Relaxed structures: Mg3Al2P4

In Mg3Al2P4 at 6 GPa, every Al atom was replaced by Ga or In. Each began in the structure of Mg3Al2P4, and the atoms and the lattice relaxed at 6 GPa within its symmetry.

Mg3Ga2P4 (C2/c), at 6 GPa, relaxed in HSE06 (VASP):
{"group": "C2/c", "cell": {"a": 11.833, "b": 8.435, "c": 6.611, "beta": 90.79}, "sites": [["Ga", "8f", 0.1962, 0.1199, 0.6], ["Mg", "4e", 0, 0.0959, 0.25], ["Mg", "8f", 0.1274, 0.3825, 0.0679], ["P", "8f", 0.1063, 0.3378, 0.448], ["P", "8f", 0.136, 0.106, 0.9307]]}

Mg3Ga2P4 (C2/c), at 6 GPa, relaxed in PBEsol (VASP):
{"group": "C2/c", "cell": {"a": 11.679, "b": 8.521, "c": 6.514, "beta": 90.83}, "sites": [["Ga", "8f", 0.1976, 0.1193, 0.5992], ["Mg", "4e", 0, 0.0956, 0.25], ["Mg", "8f", 0.1271, 0.383, 0.0662], ["P", "8f", 0.1034, 0.3359, 0.4548], ["P", "8f", 0.1369, 0.1062, 0.9337]]}

Mg3Ga2P4 (C2/c), at 6 GPa, relaxed in r2SCAN (VASP):
{"group": "C2/c", "cell": {"a": 11.799, "b": 8.471, "c": 6.583, "beta": 90.74}, "sites": [["Ga", "8f", 0.1964, 0.12, 0.5999], ["Mg", "4e", 0, 0.096, 0.25], ["Mg", "8f", 0.1268, 0.3822, 0.0672], ["P", "8f", 0.1061, 0.3376, 0.4498], ["P", "8f", 0.1368, 0.1054, 0.9317]]}

Mg3In2P4 (C2/c), at 6 GPa, relaxed in HSE06 (VASP):
{"group": "C2/c", "cell": {"a": 12.741, "b": 8.325, "c": 7.003, "beta": 93.1}, "sites": [["In", "8f", 0.1973, 0.1126, 0.6185], ["Mg", "4e", 0, 0.0867, 0.25], ["Mg", "8f", 0.1033, 0.3881, 0.0681], ["P", "8f", 0.108, 0.3414, 0.4243], ["P", "8f", 0.121, 0.1179, 0.9343]]}

Mg3In2P4 (C2/c), at 6 GPa, relaxed in PBEsol (VASP):
{"group": "C2/c", "cell": {"a": 12.2, "b": 8.413, "c": 7.063, "beta": 92.07}, "sites": [["In", "8f", 0.1903, 0.1255, 0.6099], ["Mg", "4e", 0, 0.0991, 0.25], ["Mg", "8f", 0.1305, 0.3872, 0.067], ["P", "8f", 0.1004, 0.3475, 0.4199], ["P", "8f", 0.1233, 0.1146, 0.935]]}

Mg3In2P4 (C2/c), at 6 GPa, relaxed in r2SCAN (VASP):
{"group": "C2/c", "cell": {"a": 12.788, "b": 8.334, "c": 6.99, "beta": 93.15}, "sites": [["In", "8f", 0.1977, 0.1118, 0.6197], ["Mg", "4e", 0, 0.0864, 0.25], ["Mg", "8f", 0.1006, 0.3878, 0.0686], ["P", "8f", 0.1084, 0.3419, 0.4254], ["P", "8f", 0.1204, 0.118, 0.9351]]}
